Relaxed structures: Pb7SnS6Se2

Biaxial strain was applied to Pb7SnS6Se2 in the (100) plane. Positive strain is tensile. Indices refer to the conventional cell of the ordered crystal (P2/m). The atoms and the rest of the lattice relaxed, so that the only stress is the imposed one.

Pb7SnS6Se2 (P2/m), relaxed in PBEsol (VASP):
{"group": "P2/m", "cell": {"a": 7.266, "b": 4.197, "c": 13.907, "beta": 100.03}, "sites": [["Pb", "1c", 0, 0, 0.5], ["Pb", "1d", 0.5, 0, 0], ["Pb", "1h", 0.5, 0.5, 0.5], ["Pb", "2m", 0.2533, 0, 0.2424], ["Pb", "2n", 0.2578, 0.5, 0.7554], ["S", "2m", 0.1221, 0, 0.8794], ["S", "2m", 0.3748, 0, 0.6267], ["S", "2n", 0.3676, 0.5, 0.1186], ["Se", "2n", 0.1225, 0.5, 0.3701], ["Sn", "1b", 0, 0.5, 0]]}

Pb7SnS6Se2 (P2/m), -1.5% biaxial strain in the (100) plane, relaxed in HSE06 (VASP):
{"group": "P2/m", "cell": {"a": 7.442, "b": 4.177, "c": 13.865, "beta": 100.61}, "sites": [["Pb", "1c", 0, 0, 0.5], ["Pb", "1d", 0.5, 0, 0], ["Pb", "1h", 0.5, 0.5, 0.5], ["Pb", "2m", 0.2531, 0, 0.2421], ["Pb", "2n", 0.2559, 0.5, 0.7546], ["S", "2m", 0.1221, 0, 0.8793], ["S", "2m", 0.3747, 0, 0.6268], ["S", "2n", 0.369, 0.5, 0.1192], ["Se", "2n", 0.1232, 0.5, 0.3705], ["Sn", "1b", 0, 0.5, 0]]}

Pb7SnS6Se2 (P2/m), -1.5% biaxial strain in the (100) plane, relaxed in PBEsol (VASP):
{"group": "P2/m", "cell": {"a": 7.379, "b": 4.134, "c": 13.7, "beta": 100.89}, "sites": [["Pb", "1c", 0, 0, 0.5], ["Pb", "1d", 0.5, 0, 0], ["Pb", "1h", 0.5, 0.5, 0.5], ["Pb", "2m", 0.2542, 0, 0.2424], ["Pb", "2n", 0.257, 0.5, 0.7558], ["S", "2m", 0.1216, 0, 0.8797], ["S", "2m", 0.3746, 0, 0.627], ["S", "2n", 0.3678, 0.5, 0.1185], ["Se", "2n", 0.1227, 0.5, 0.37], ["Sn", "1b", 0, 0.5, 0]]}

Pb7SnS6Se2 (P2/m), -1.5% biaxial strain in the (100) plane, relaxed in r2SCAN (VASP):
{"group": "P2/m", "cell": {"a": 7.453, "b": 4.185, "c": 13.881, "beta": 100.66}, "sites": [["Pb", "1c", 0, 0, 0.5], ["Pb", "1d", 0.5, 0, 0], ["Pb", "1h", 0.5, 0.5, 0.5], ["Pb", "2m", 0.2534, 0, 0.2422], ["Pb", "2n", 0.2562, 0.5, 0.755], ["S", "2m", 0.1219, 0, 0.8795], ["S", "2m", 0.3747, 0, 0.6269], ["S", "2n", 0.3685, 0.5, 0.1189], ["Se", "2n", 0.123, 0.5, 0.3704], ["Sn", "1b", 0, 0.5, 0]]}

Pb7SnS6Se2 (P2/m), +1.5% biaxial strain in the (100) plane, relaxed in HSE06 (VASP):
{"group": "P2/m", "cell": {"a": 7.263, "b": 4.305, "c": 14.287, "beta": 99.54}, "sites": [["Pb", "1c", 0, 0, 0.5], ["Pb", "1d", 0.5, 0, 0], ["Pb", "1h", 0.5, 0.5, 0.5], ["Pb", "2m", 0.25, 0, 0.2419], ["Pb", "2n", 0.258, 0.5, 0.7536], ["S", "2m", 0.1229, 0, 0.8788], ["S", "2m", 0.375, 0, 0.6264], ["S", "2n", 0.3683, 0.5, 0.1193], ["Se", "2n", 0.1227, 0.5, 0.3705], ["Sn", "1b", 0, 0.5, 0]]}

Pb7SnS6Se2 (P2/m), +1.5% biaxial strain in the (100) plane, relaxed in PBEsol (VASP):
{"group": "P2/m", "cell": {"a": 7.151, "b": 4.26, "c": 14.117, "beta": 99.18}, "sites": [["Pb", "1c", 0, 0, 0.5], ["Pb", "1d", 0.5, 0, 0], ["Pb", "1h", 0.5, 0.5, 0.5], ["Pb", "2m", 0.2525, 0, 0.2425], ["Pb", "2n", 0.2585, 0.5, 0.7551], ["S", "2m", 0.1225, 0, 0.8791], ["S", "2m", 0.3751, 0, 0.6266], ["S", "2n", 0.3676, 0.5, 0.1187], ["Se", "2n", 0.1225, 0.5, 0.3702], ["Sn", "1b", 0, 0.5, 0]]}

Pb7SnS6Se2 (P2/m), +1.5% biaxial strain in the (100) plane, relaxed in r2SCAN (VASP):
{"group": "P2/m", "cell": {"a": 7.265, "b": 4.313, "c": 14.303, "beta": 99.47}, "sites": [["Pb", "1c", 0, 0, 0.5], ["Pb", "1d", 0.5, 0, 0], ["Pb", "1h", 0.5, 0.5, 0.5], ["Pb", "2m", 0.2508, 0, 0.242], ["Pb", "2n", 0.2581, 0.5, 0.754], ["S", "2m", 0.1228, 0, 0.8789], ["S", "2m", 0.3751, 0, 0.6265], ["S", "2n", 0.368, 0.5, 0.119], ["Se", "2n", 0.1227, 0.5, 0.3704], ["Sn", "1b", 0, 0.5, 0]]}

Pb7SnS6Se2 (P2/m), +3% biaxial strain in the (100) plane, relaxed in HSE06 (VASP):
{"group": "P2/m", "cell": {"a": 7.182, "b": 4.368, "c": 14.498, "beta": 99.14}, "sites": [["Pb", "1c", 0, 0, 0.5], ["Pb", "1d", 0.5, 0, 0], ["Pb", "1h", 0.5, 0.5, 0.5], ["Pb", "2m", 0.2481, 0, 0.2415], ["Pb", "2n", 0.2593, 0.5, 0.7528], ["S", "2m", 0.1233, 0, 0.8785], ["S", "2m", 0.3751, 0, 0.6262], ["S", "2n", 0.368, 0.5, 0.1192], ["Se", "2n", 0.1225, 0.5, 0.3705], ["Sn", "1b", 0, 0.5, 0]]}

Pb7SnS6Se2 (P2/m), +3% biaxial strain in the (100) plane, relaxed in PBEsol (VASP):
{"group": "P2/m", "cell": {"a": 7.058, "b": 4.323, "c": 14.327, "beta": 98.56}, "sites": [["Pb", "1c", 0, 0, 0.5], ["Pb", "1d", 0.5, 0, 0], ["Pb", "1h", 0.5, 0.5, 0.5], ["Pb", "2m", 0.2514, 0, 0.2425], ["Pb", "2n", 0.2593, 0.5, 0.7546], ["S", "2m", 0.123, 0, 0.8788], ["S", "2m", 0.3753, 0, 0.6264], ["S", "2n", 0.3675, 0.5, 0.1188], ["Se", "2n", 0.1224, 0.5, 0.3702], ["Sn", "1b", 0, 0.5, 0]]}

Pb7SnS6Se2 (P2/m), +3% biaxial strain in the (100) plane, relaxed in r2SCAN (VASP):
{"group": "P2/m", "cell": {"a": 7.18, "b": 4.376, "c": 14.515, "beta": 99.01}, "sites": [["Pb", "1c", 0, 0, 0.5], ["Pb", "1d", 0.5, 0, 0], ["Pb", "1h", 0.5, 0.5, 0.5], ["Pb", "2m", 0.2493, 0, 0.2418], ["Pb", "2n", 0.2592, 0.5, 0.7534], ["S", "2m", 0.1232, 0, 0.8786], ["S", "2m", 0.3752, 0, 0.6262], ["S", "2n", 0.3678, 0.5, 0.119], ["Se", "2n", 0.1225, 0.5, 0.3704], ["Sn", "1b", 0, 0.5, 0]]}

Pb7SnS6Se2 (P2/m), +3% biaxial strain in the (100) plane, other dimensions held, relaxed in HSE06 (VASP):
{"group": "P2/m", "cell": {"a": 7.356, "b": 4.368, "c": 14.499, "beta": 100.33}, "sites": [["Pb", "1c", 0, 0, 0.5], ["Pb", "1d", 0.5, 0, 0], ["Pb", "1h", 0.5, 0.5, 0.5], ["Pb", "2m", 0.2471, 0, 0.2412], ["Pb", "2n", 0.2591, 0.5, 0.7524], ["S", "2m", 0.1231, 0, 0.8787], ["S", "2m", 0.3749, 0, 0.6265], ["S", "2n", 0.3684, 0.5, 0.1196], ["Se", "2n", 0.1226, 0.5, 0.3708], ["Sn", "1b", 0, 0.5, 0]]}

Pb7SnS6Se2 (P2/m), +3% biaxial strain in the (100) plane, other dimensions held, relaxed in PBEsol (VASP):
{"group": "P2/m", "cell": {"a": 7.272, "b": 4.323, "c": 14.325, "beta": 100.33}, "sites": [["Pb", "1c", 0, 0, 0.5], ["Pb", "1d", 0.5, 0, 0], ["Pb", "1h", 0.5, 0.5, 0.5], ["Pb", "2m", 0.2514, 0, 0.2423], ["Pb", "2n", 0.2585, 0.5, 0.7544], ["S", "2m", 0.1229, 0, 0.879], ["S", "2m", 0.3753, 0, 0.6266], ["S", "2n", 0.3683, 0.5, 0.1192], ["Se", "2n", 0.1227, 0.5, 0.3705], ["Sn", "1b", 0, 0.5, 0]]}

Pb7SnS6Se2 (P2/m), +3% biaxial strain in the (100) plane, other dimensions held, relaxed in r2SCAN (VASP):
{"group": "P2/m", "cell": {"a": 7.363, "b": 4.376, "c": 14.515, "beta": 100.32}, "sites": [["Pb", "1c", 0, 0, 0.5], ["Pb", "1d", 0.5, 0, 0], ["Pb", "1h", 0.5, 0.5, 0.5], ["Pb", "2m", 0.2496, 0, 0.2419], ["Pb", "2n", 0.2584, 0.5, 0.7535], ["S", "2m", 0.1231, 0, 0.8789], ["S", "2m", 0.3751, 0, 0.6266], ["S", "2n", 0.3684, 0.5, 0.1194], ["Se", "2n", 0.1228, 0.5, 0.3707], ["Sn", "1b", 0, 0.5, 0]]}
